Relaxed structures: CaCuO2

One point defect at a time was put into CaCuO2: Ca vacancy; Cu vacancy. The perfect cell has 32 atoms. Its lattice was held, and the atoms relaxed.

CaCuO2 (P4/mmm), relaxed in PBE (CP2K):
{"group": "P4/mmm", "cell": {"a": 3.898, "c": 3.227}, "sites": [["Ca", "1d", 0.5, 0.5, 0.5], ["Cu", "1a", 0, 0, 0], ["O", "2f", 0, 0.5, 0]]}

A neutral Ca vacancy in CaCuO2 (P4/mmm), 32-atom cell, relaxed in r2SCAN (our DFT code):
{"group": "I4/mmm", "cell": {"a": 7.667, "c": 12.652}, "sites": [["Ca", "2a", 0, 0, 0], ["Ca", "4c", 0, 0.5, 0], ["Ca", "4d", 0, 0.5, 0.25], ["Ca", "4e", 0, 0, 0.2613], ["Cu", "16m", 0.247, 0.247, 0.3798], ["O", "16n", 0, 0.2478, 0.1215], ["O", "16n", 0, 0.2611, 0.3666]]}

A neutral Cu vacancy in CaCuO2 (P4/mmm), 32-atom cell, relaxed in r2SCAN (our DFT code):
{"group": "I4/mmm", "cell": {"a": 7.667, "c": 12.652}, "sites": [["Ca", "16m", 0.2403, 0.2403, 0.1219], ["Cu", "2b", 0, 0, 0.5], ["Cu", "4c", 0, 0.5, 0], ["Cu", "4d", 0, 0.5, 0.25], ["Cu", "4e", 0, 0, 0.2585], ["O", "8i", 0, 0.2653, 0], ["O", "8j", 0, 0.2518, 0.5], ["O", "16n", 0, 0.2495, 0.2517]]}

A neutral Cu vacancy in CaCuO2 (P4/mmm), 32-atom cell, relaxed in PBE (CP2K):
{"group": "I4/mmm", "cell": {"a": 7.796, "c": 12.907}, "sites": [["Ca", "16m", 0.2397, 0.2397, 0.122], ["Cu", "2b", 0, 0, 0.5], ["Cu", "4c", 0, 0.5, 0], ["Cu", "4d", 0, 0.5, 0.25], ["Cu", "4e", 0, 0, 0.2596], ["O", "8i", 0, 0.2648, 0], ["O", "8j", 0, 0.251, 0.5], ["O", "16n", 0, 0.2495, 0.2504]]}
